Relaxed structures: Rb2KTlI4

In Rb2KTlI4, every K atom was replaced by Li, Na or Ag. Each began in the structure of Rb2KTlI4, and the atoms and the lattice relaxed within its symmetry.

Rb2KTlI4 (P2/m), relaxed in r2SCAN+rVV10+SOC (our DFT code):
{"group": "P2/m", "cell": {"a": 8.739, "b": 5.04, "c": 8.75, "beta": 109.39}, "sites": [["I", "2m", 0.2624, 0, 0.7539], ["I", "2n", 0.2623, 0.5, 0.2541], ["K", "1e", 0.5, 0.5, 0], ["Rb", "1a", 0, 0, 0], ["Rb", "1f", 0, 0.5, 0.5], ["Tl", "1g", 0.5, 0, 0.5]]}

Rb2LiTlI4 (P2/m), unstable to distortion according to a learned potential, relaxed in PBEsol (VASP):
{"group": "P2/m", "cell": {"a": 8.438, "b": 4.841, "c": 8.444, "beta": 108.91}, "sites": [["I", "2m", 0.2208, 0, 0.7132], ["I", "2n", 0.2319, 0.5, 0.2848], ["Li", "1f", 0, 0.5, 0.5], ["Rb", "1a", 0, 0, 0], ["Rb", "1e", 0.5, 0.5, 0], ["Tl", "1g", 0.5, 0, 0.5]]}

Rb2LiTlI4 (P2/m), unstable to distortion according to a learned potential, relaxed in r2SCAN (our DFT code):
{"group": "P2/m", "cell": {"a": 8.587, "b": 4.947, "c": 8.592, "beta": 108.87}, "sites": [["I", "2m", 0.2823, 0, 0.7761], ["I", "2n", 0.2817, 0.5, 0.2316], ["Li", "1e", 0.5, 0.5, 0], ["Rb", "1a", 0, 0, 0], ["Rb", "1f", 0, 0.5, 0.5], ["Tl", "1g", 0.5, 0, 0.5]]}

Rb2LiTlI4 (P2/m), unstable to distortion according to a learned potential, relaxed in LDA (our DFT code):
{"group": "P2/m", "cell": {"a": 8.272, "b": 4.717, "c": 8.276, "beta": 108.74}, "sites": [["I", "2m", 0.2195, 0, 0.7125], ["I", "2n", 0.2328, 0.5, 0.2823], ["Li", "1f", 0, 0.5, 0.5], ["Rb", "1a", 0, 0, 0], ["Rb", "1e", 0.5, 0.5, 0], ["Tl", "1g", 0.5, 0, 0.5]]}

Rb2LiTlI4 (P2/m), unstable to distortion according to a learned potential, relaxed in r2SCAN+rVV10+SOC (our DFT code):
{"group": "P2/m", "cell": {"a": 8.489, "b": 4.852, "c": 8.504, "beta": 108.72}, "sites": [["I", "2m", 0.285, 0, 0.7785], ["I", "2n", 0.2804, 0.5, 0.2336], ["Li", "1e", 0.5, 0.5, 0], ["Rb", "1a", 0, 0, 0], ["Rb", "1f", 0, 0.5, 0.5], ["Tl", "1g", 0.5, 0, 0.5]]}

Rb2NaTlI4 (P2/m), relaxed in PBEsol (VASP):
{"group": "P2/m", "cell": {"a": 8.556, "b": 4.921, "c": 8.578, "beta": 109.21}, "sites": [["I", "2m", 0.2781, 0, 0.7692], ["I", "2n", 0.2724, 0.5, 0.2458], ["Na", "1e", 0.5, 0.5, 0], ["Rb", "1a", 0, 0, 0], ["Rb", "1f", 0, 0.5, 0.5], ["Tl", "1g", 0.5, 0, 0.5]]}

Rb2NaTlI4 (P2/m), relaxed in r2SCAN (our DFT code):
{"group": "P2/m", "cell": {"a": 8.694, "b": 4.996, "c": 8.714, "beta": 109.16}, "sites": [["I", "2m", 0.2768, 0, 0.7699], ["I", "2n", 0.2706, 0.5, 0.2435], ["Na", "1e", 0.5, 0.5, 0], ["Rb", "1a", 0, 0, 0], ["Rb", "1f", 0, 0.5, 0.5], ["Tl", "1g", 0.5, 0, 0.5]]}

Rb2NaTlI4 (P2/m), relaxed in LDA (our DFT code):
{"group": "P2/m", "cell": {"a": 8.362, "b": 4.796, "c": 8.383, "beta": 109.12}, "sites": [["I", "2m", 0.2784, 0, 0.7702], ["I", "2n", 0.2717, 0.5, 0.2448], ["Na", "1e", 0.5, 0.5, 0], ["Rb", "1a", 0, 0, 0], ["Rb", "1f", 0, 0.5, 0.5], ["Tl", "1g", 0.5, 0, 0.5]]}

Rb2NaTlI4 (P2/m), relaxed in r2SCAN+rVV10+SOC (our DFT code):
{"group": "P2/m", "cell": {"a": 8.578, "b": 4.92, "c": 8.609, "beta": 109.07}, "sites": [["I", "2m", 0.2777, 0, 0.7703], ["I", "2n", 0.2713, 0.5, 0.2437], ["Na", "1e", 0.5, 0.5, 0], ["Rb", "1a", 0, 0, 0], ["Rb", "1f", 0, 0.5, 0.5], ["Tl", "1g", 0.5, 0, 0.5]]}

Rb2AgTlI4 (P2/m), unstable to distortion according to a learned potential, relaxed in PBEsol (VASP):
{"group": "P2/m", "cell": {"a": 8.333, "b": 4.931, "c": 8.401, "beta": 109.71}, "sites": [["Ag", "1e", 0.5, 0.5, 0], ["I", "2m", 0.2823, 0, 0.7744], ["I", "2n", 0.299, 0.5, 0.2199], ["Rb", "1a", 0, 0, 0], ["Rb", "1f", 0, 0.5, 0.5], ["Tl", "1g", 0.5, 0, 0.5]]}

Rb2AgTlI4 (P2/m), unstable to distortion according to a learned potential, relaxed in r2SCAN (our DFT code):
{"group": "P2/m", "cell": {"a": 8.482, "b": 5.053, "c": 8.529, "beta": 109.32}, "sites": [["Ag", "1e", 0.5, 0.5, 0], ["I", "2m", 0.275, 0, 0.7683], ["I", "2n", 0.2954, 0.5, 0.2192], ["Rb", "1a", 0, 0, 0], ["Rb", "1f", 0, 0.5, 0.5], ["Tl", "1g", 0.5, 0, 0.5]]}

Rb2AgTlI4 (P2/m), unstable to distortion according to a learned potential, relaxed in LDA (our DFT code):
{"group": "P2/m", "cell": {"a": 8.182, "b": 4.723, "c": 8.288, "beta": 109.03}, "sites": [["Ag", "1e", 0.5, 0.5, 0], ["I", "2m", 0.2901, 0, 0.7827], ["I", "2n", 0.2897, 0.5, 0.2266], ["Rb", "1a", 0, 0, 0], ["Rb", "1f", 0, 0.5, 0.5], ["Tl", "1g", 0.5, 0, 0.5]]}

Rb2AgTlI4 (P2/m), unstable to distortion according to a learned potential, relaxed in r2SCAN+rVV10+SOC (our DFT code):
{"group": "P2/m", "cell": {"a": 8.396, "b": 4.867, "c": 8.493, "beta": 108.96}, "sites": [["Ag", "1e", 0.5, 0.5, 0], ["I", "2m", 0.2859, 0, 0.779], ["I", "2n", 0.2857, 0.5, 0.2292], ["Rb", "1a", 0, 0, 0], ["Rb", "1f", 0, 0.5, 0.5], ["Tl", "1g", 0.5, 0, 0.5]]}

Rb2AgTlI4 (P2/m), held on the lattice of Rb2KTlI4, relaxed in HSE06 (our DFT code):
{"group": "P2/m", "cell": {"a": 8.923, "b": 5.151, "c": 8.927, "beta": 109.43}, "sites": [["Ag", "1e", 0.5, 0.5, 0], ["I", "2m", 0.2509, 0, 0.7417], ["I", "2n", 0.3138, 0.5, 0.2008], ["Rb", "1a", 0, 0, 0], ["Rb", "1f", 0, 0.5, 0.5], ["Tl", "1g", 0.5, 0, 0.5]]}

Rb2AgTlI4 (P2/m), held on the lattice of Rb2KTlI4, relaxed in PBEsol (VASP):
{"group": "P2/m", "cell": {"a": 8.723, "b": 5.033, "c": 8.727, "beta": 109.42}, "sites": [["Ag", "1e", 0.5, 0.5, 0], ["I", "2m", 0.2648, 0, 0.7548], ["I", "2n", 0.3162, 0.5, 0.206], ["Rb", "1a", 0, 0, 0], ["Rb", "1f", 0, 0.5, 0.5], ["Tl", "1g", 0.5, 0, 0.5]]}

Rb2AgTlI4 (P2/m), held on the lattice of Rb2KTlI4, relaxed in r2SCAN (our DFT code):
{"group": "P2/m", "cell": {"a": 8.862, "b": 5.114, "c": 8.869, "beta": 109.42}, "sites": [["Ag", "1e", 0.5, 0.5, 0], ["I", "2m", 0.2608, 0, 0.7525], ["I", "2n", 0.3105, 0.5, 0.2056], ["Rb", "1a", 0, 0, 0], ["Rb", "1f", 0, 0.5, 0.5], ["Tl", "1g", 0.5, 0, 0.5]]}

Rb2AgTlI4 (P2/m), held on the lattice of Rb2KTlI4, relaxed in LDA (our DFT code):
{"group": "P2/m", "cell": {"a": 8.511, "b": 4.902, "c": 8.515, "beta": 109.38}, "sites": [["Ag", "1e", 0.5, 0.5, 0], ["I", "2m", 0.2753, 0, 0.7668], ["I", "2n", 0.3089, 0.5, 0.2113], ["Rb", "1a", 0, 0, 0], ["Rb", "1f", 0, 0.5, 0.5], ["Tl", "1g", 0.5, 0, 0.5]]}

Rb2AgTlI4 (P2/m), held on the lattice of Rb2KTlI4, relaxed in r2SCAN+rVV10+SOC (our DFT code):
{"group": "P2/m", "cell": {"a": 8.739, "b": 5.04, "c": 8.75, "beta": 109.39}, "sites": [["Ag", "1e", 0.5, 0.5, 0], ["I", "2m", 0.2715, 0, 0.7633], ["I", "2n", 0.3039, 0.5, 0.2129], ["Rb", "1a", 0, 0, 0], ["Rb", "1f", 0, 0.5, 0.5], ["Tl", "1g", 0.5, 0, 0.5]]}
